Relaxed structures: Pb4SnS5

One point defect at a time was put into Pb4SnS5: S vacancy (site 3 of 3); S interstitial; Cu interstitial. The perfect cell has 30 atoms. Its lattice was held, and the atoms relaxed.

Pb4SnS5 (C2/m), relaxed in r2SCAN+rVV10:
{"group": "C2/m", "cell": {"a": 7.239, "b": 4.179, "c": 17.234, "beta": 98.05}, "sites": [["Pb", "4i", 0.1009, 0.5, 0.8032], ["Pb", "4i", 0.2002, 0, 0.6011], ["S", "2d", 0, 0.5, 0.5], ["S", "4i", 0.0993, 0, 0.2978], ["S", "4i", 0.1985, 0.5, 0.0951], ["Sn", "2a", 0, 0, 0]]}

A neutral S vacancy (site 3 of 3) in Pb4SnS5 (C2/m), 30-atom cell, relaxed in r2SCAN+rVV10:
{"group": "C2/m", "cell": {"a": 7.239, "b": 12.538, "c": 17.234, "beta": 98.05}, "sites": [["Pb", "4i", 0.0997, 0.5, 0.8007], ["Pb", "4i", 0.2086, 0, 0.5969], ["Pb", "8j", 0.1003, 0.1665, 0.8015], ["Pb", "8j", 0.1942, 0.3379, 0.5973], ["S", "4h", 0, 0.1656, 0.5], ["S", "4i", 0.0959, 0, 0.3022], ["S", "4i", 0.1971, 0.5, 0.0967], ["S", "8j", 0.1027, 0.3314, 0.3012], ["S", "8j", 0.1996, 0.1664, 0.096], ["Sn", "2a", 0, 0, 0], ["Sn", "4g", 0, 0.333, 0]]}

A neutral S vacancy (site 3 of 3) in Pb4SnS5 (C2/m), 30-atom cell, relaxed in rVV10:
{"group": "C2/m", "cell": {"a": 7.352, "b": 12.733, "c": 17.498, "beta": 98.05}, "sites": [["Pb", "4i", 0.0997, 0.5, 0.3004], ["Pb", "4i", 0.2082, 0, 0.0969], ["Pb", "8j", 0.1002, 0.1664, 0.3011], ["Pb", "8j", 0.1941, 0.3378, 0.0972], ["S", "4g", 0, 0.1658, 0], ["S", "4i", 0.0968, 0, 0.8023], ["S", "4i", 0.198, 0.5, 0.5976], ["S", "8j", 0.1024, 0.3319, 0.8016], ["S", "8j", 0.1993, 0.1667, 0.5966], ["Sn", "2c", 0, 0, 0.5], ["Sn", "4h", 0, 0.3327, 0.5]]}

A neutral S interstitial in Pb4SnS5 (C2/m), 30-atom cell, relaxed in r2SCAN+rVV10:
31
Lattice="0 -7.2385 0 -6.2688 -3.6193 0 2.0896 -1.2064 -17.0641" pbc="T T T"
Pb -4.185 -12.042 -16.981
Pb -2.08 -8.444 -17.007
Pb 0.019 -4.815 -17
S -4.005 -7.201 -15.322
S -0.205 -7.14 -15.283
S -2.035 -3.833 -15.245
Sn -2.105 -6.096 -13.83
Sn -4.224 -9.76 -13.676
Sn -0.031 -2.514 -13.71
S -2.148 -9.019 -12.151
S 0.345 -4.691 -12.219
S -4.548 -4.676 -11.945
Pb -2.035 -4.08 -10.631
Pb -0.454 -7.493 -10.432
Pb -4.23 -7.186 -10.341
S -5.086 -9.453 -8.849
S 0.078 -2.374 -8.754
S -3.089 -9.842 -8.537
S -2.12 -6.044 -8.17
Pb -4.125 -4.776 -6.799
Pb -1.863 -8.24 -6.559
Pb -0.144 -4.623 -6.64
S -4.066 -7.182 -5.074
S 0.074 -6.963 -4.895
S -2.195 -3.606 -4.893
Pb -4.147 -9.526 -3.295
Pb -2.079 -5.947 -3.283
Pb 0.014 -2.341 -3.293
S -1.968 -8.433 -1.599
S 0.006 -4.733 -1.635
S -4.235 -4.778 -1.521

A neutral S interstitial in Pb4SnS5 (C2/m), 30-atom cell, relaxed in rVV10:
31
Lattice="0 -7.3516 0 -6.3667 -3.6758 0 2.1222 -1.2253 -17.3256" pbc="T T T"
Pb -2.123 -8.587 -17.267
Pb -4.242 -4.892 -17.263
Pb 0.021 -4.913 -17.273
S -0.093 -7.353 -15.561
S -4.233 -7.286 -15.549
S -2.051 -3.742 -15.508
Sn -2.067 -6.149 -13.992
Sn 0.023 -2.537 -13.959
Sn -4.243 -9.833 -13.891
S 0.12 -4.914 -12.4
S -2.267 -8.734 -12.264
S -4.28 -4.769 -12.223
Pb -1.962 -3.83 -10.696
Pb -0.187 -7.551 -10.575
Pb -4.199 -7.189 -10.548
S -5.157 -9.362 -8.99
S 0.056 -2.348 -8.678
S -2.196 -6.207 -8.614
S -3.361 -10.221 -8.442
Pb -1.961 -8.408 -6.779
Pb -4.272 -5.049 -6.828
Pb -0.157 -4.783 -6.667
S -4.248 -7.417 -5.086
S 0.088 -7.24 -5.053
S -2.181 -3.639 -4.987
Pb -4.23 -9.782 -3.34
Pb -2.129 -6.093 -3.343
Pb -0.014 -2.432 -3.343
S -0.022 -4.871 -1.677
S -2.085 -8.548 -1.61
S -4.258 -4.915 -1.603

A neutral Cu interstitial in Pb4SnS5 (C2/m), 30-atom cell, relaxed in r2SCAN+rVV10:
31
Lattice="0 -7.2385 0 -6.2688 -3.6193 0 2.0896 -1.2064 -17.0641" pbc="T T T"
Pb -2.107 -8.435 -16.983
Pb -4.175 -4.855 -16.986
Pb 0.028 -4.815 -16.986
S -4.145 -7.258 -15.304
S -0.022 -7.243 -15.217
S -2.096 -3.598 -15.217
Sn -4.167 -9.687 -13.682
Sn -2.053 -6.025 -13.682
Sn -0.03 -2.395 -13.678
S -1.986 -8.505 -12.043
S -0.103 -4.871 -12.027
S -4.191 -4.714 -12.027
Pb -4.184 -7.236 -10.609
Pb 0.007 -7.238 -10.287
Pb -2.086 -3.625 -10.287
S -4.185 -9.475 -8.551
S -2.245 -6.115 -8.551
S 0.148 -2.498 -8.571
Cu -4.193 -7.23 -7.71
Pb -1.847 -8.585 -6.757
Pb -0.256 -4.97 -6.746
Pb -4.182 -4.532 -6.746
S -4.168 -7.245 -5.285
S 0 -7.229 -4.97
S -2.098 -3.624 -4.97
Pb -4.181 -9.58 -3.32
Pb -2.153 -6.067 -3.32
Pb 0.058 -2.446 -3.322
S -2.031 -8.479 -1.632
S -4.186 -4.786 -1.621
S -0.038 -4.839 -1.621

A neutral Cu interstitial in Pb4SnS5 (C2/m), 30-atom cell, relaxed in rVV10:
31
Lattice="0 -7.3516 0 -6.3667 -3.6758 0 2.1222 -1.2253 -17.3256" pbc="T T T"
Pb -2.134 -8.57 -17.253
Pb -4.241 -4.92 -17.259
Pb 0.018 -4.894 -17.259
S -4.23 -7.36 -15.521
S -0.012 -7.355 -15.481
S -2.125 -3.663 -15.481
Sn -4.236 -9.831 -13.897
Sn -2.093 -6.119 -13.897
Sn -0.017 -2.441 -13.898
S -2.043 -8.623 -12.212
S -0.081 -4.941 -12.205
S -4.251 -4.811 -12.205
Pb -4.245 -7.351 -10.765
Pb 0.004 -7.356 -10.436
Pb -2.117 -3.677 -10.436
S -4.248 -9.646 -8.674
S -2.259 -6.202 -8.674
S 0.13 -2.525 -8.682
Cu -4.258 -7.344 -7.833
Pb -1.879 -8.718 -6.849
Pb -0.254 -5.048 -6.839
Pb -4.245 -4.608 -6.839
S -4.242 -7.353 -5.332
S 0.002 -7.349 -5.053
S -2.123 -3.678 -5.053
Pb -4.246 -9.733 -3.375
Pb -2.183 -6.16 -3.375
Pb 0.056 -2.483 -3.377
S -2.089 -8.596 -1.658
S -4.245 -4.872 -1.655
S -0.026 -4.915 -1.655
